Relaxed structures: Ta2Ru3Co3

In Ta2Ru3Co3, every Co atom was replaced by Al or Ni. Each began in the structure of Ta2Ru3Co3, and the atoms and the lattice relaxed within its symmetry.

Ta2Ru3Co3 (Pmmm), relaxed in PBE+rVV10L (VASP):
{"group": "Pmmm", "cell": {"a": 3.747, "b": 3.788, "c": 7.513}, "sites": [["Co", "1f", 0.5, 0.5, 0], ["Co", "2s", 0.5, 0, 0.2429], ["Ru", "1h", 0.5, 0.5, 0.5], ["Ru", "2r", 0, 0.5, 0.2441], ["Ta", "1a", 0, 0, 0], ["Ta", "1c", 0, 0, 0.5]]}

Ta2Ru3Co3 (Pmmm), relaxed in LAK (VASP):
{"group": "Pmmm", "cell": {"a": 3.805, "b": 3.805, "c": 7.595}, "sites": [["Co", "1f", 0.5, 0.5, 0], ["Co", "2s", 0.5, 0, 0.2412], ["Ru", "1h", 0.5, 0.5, 0.5], ["Ru", "2r", 0, 0.5, 0.2437], ["Ta", "1a", 0, 0, 0], ["Ta", "1c", 0, 0, 0.5]]}

Ta2Ru3Al3 (Pmmm), relaxed in PBE+rVV10L (VASP):
{"group": "Pmmm", "cell": {"a": 3.089, "b": 4.375, "c": 8.931}, "sites": [["Al", "1f", 0.5, 0.5, 0], ["Al", "2r", 0, 0.5, 0.2625], ["Ru", "1h", 0.5, 0.5, 0.5], ["Ru", "2s", 0.5, 0, 0.252], ["Ta", "1a", 0, 0, 0], ["Ta", "1c", 0, 0, 0.5]]}

Ta2Ru3Ni3 (Pmmm), relaxed in PBE+rVV10L (VASP):
{"group": "Pmmm", "cell": {"a": 3.732, "b": 3.838, "c": 7.531}, "sites": [["Ni", "1f", 0.5, 0.5, 0], ["Ni", "2r", 0, 0.5, 0.2452], ["Ru", "1h", 0.5, 0.5, 0.5], ["Ru", "2s", 0.5, 0, 0.2447], ["Ta", "1a", 0, 0, 0], ["Ta", "1c", 0, 0, 0.5]]}

Ta2Ru3Ni3 (Pmmm), relaxed in LAK (VASP):
{"group": "Pmmm", "cell": {"a": 3.75, "b": 3.896, "c": 7.61}, "sites": [["Ni", "1f", 0.5, 0.5, 0], ["Ni", "2r", 0, 0.5, 0.2443], ["Ru", "1h", 0.5, 0.5, 0.5], ["Ru", "2s", 0.5, 0, 0.2442], ["Ta", "1a", 0, 0, 0], ["Ta", "1c", 0, 0, 0.5]]}

Ta2Ru3Al3 (Pmmm), held on the lattice of Ta2Ru3Co3, relaxed in PBE (Quantum ESPRESSO):
{"group": "Pmmm", "cell": {"a": 3.764, "b": 3.795, "c": 7.545}, "sites": [["Al", "1f", 0.5, 0.5, 0], ["Al", "2s", 0.5, 0, 0.2516], ["Ru", "1h", 0.5, 0.5, 0.5], ["Ru", "2r", 0, 0.5, 0.2362], ["Ta", "1a", 0, 0, 0], ["Ta", "1c", 0, 0, 0.5]]}

Ta2Ru3Al3 (Pmmm), held on the lattice of Ta2Ru3Co3, relaxed in PBE+rVV10L (VASP):
{"group": "Pmmm", "cell": {"a": 3.747, "b": 3.788, "c": 7.514}, "sites": [["Al", "1f", 0.5, 0.5, 0], ["Al", "2s", 0.5, 0, 0.2515], ["Ru", "1h", 0.5, 0.5, 0.5], ["Ru", "2r", 0, 0.5, 0.2366], ["Ta", "1a", 0, 0, 0], ["Ta", "1c", 0, 0, 0.5]]}
